Crystal record: CdZn9 (Amm2)

The starting structure is that of Zn (P6_3/mmc), with 1/10 of the Zn replaced by Cd in one ordered arrangement.

Method
The geometry is from r2SCAN (VASP, 450 eV cutoff) under symmetry constraints. Values from the machine-learned potential SevenNet-0 follow a separate relaxation.

Computing times, on virtual CPUs of a shared Intel Xeon server
Method | k-points | One run
r2SCAN (VASP) | 11×7×11 | not given
r2SCAN (GPAW) | 11×7×11 | 46 min on 8 CPUs
MS2 (GPAW) | 11×7×11 | 37 min on 8 CPUs
SevenNet-0 | n/a | under 1 s on 1 CPU
One run is the wall time to compute the 10-atom cell from scratch, at fixed geometry with those k-points, plus any analysis of its bands, orbitals and charges, which differs between methods.

The density of states is a broadened average over interpolated bands, and can be 20% or more from the value at the Fermi level itself. A review of the runs doubts the density of states, as the k-mesh, or the interpolation on it, may be too coarse.

Structure
Orthorhombic, Amm2 (No. 38), with a = 4.445 Å, b = 2.777 Å, c = 24.241 Å
Zn 2a (0, 0, 0.9360), 2b (1/2, 0, 0.4664), 2a (0, 0, 0.3409), 2b (1/2, 0, 0.8702), 2b (1/2, 0, 0.2750), 2a (0, 0, 0.1269), 2b (1/2, 0, 0.6588), 2a (0, 0, 0.5315), 2b (1/2, 0, 0.0624)
Cd 2a (0, 0, 0.7320)

Properties
Method | Formation energy (eV/atom) | Volume per atom (Å³) | Bulk modulus (GPa) | Density of states at E_F (states/eV per atom)
r2SCAN | 0.047 | 14.96 | n/a | 0.22
SevenNet-0 | 0.021 | 16.15 | 57 | n/a

It has no band gap in r2SCAN, and the states at the Fermi level are mainly Zn s and Zn p.

Stability
At 0 K, SevenNet-0 finds no imaginary vibration in a supercell of 80 atoms. In r2SCAN it is unstable against its elements.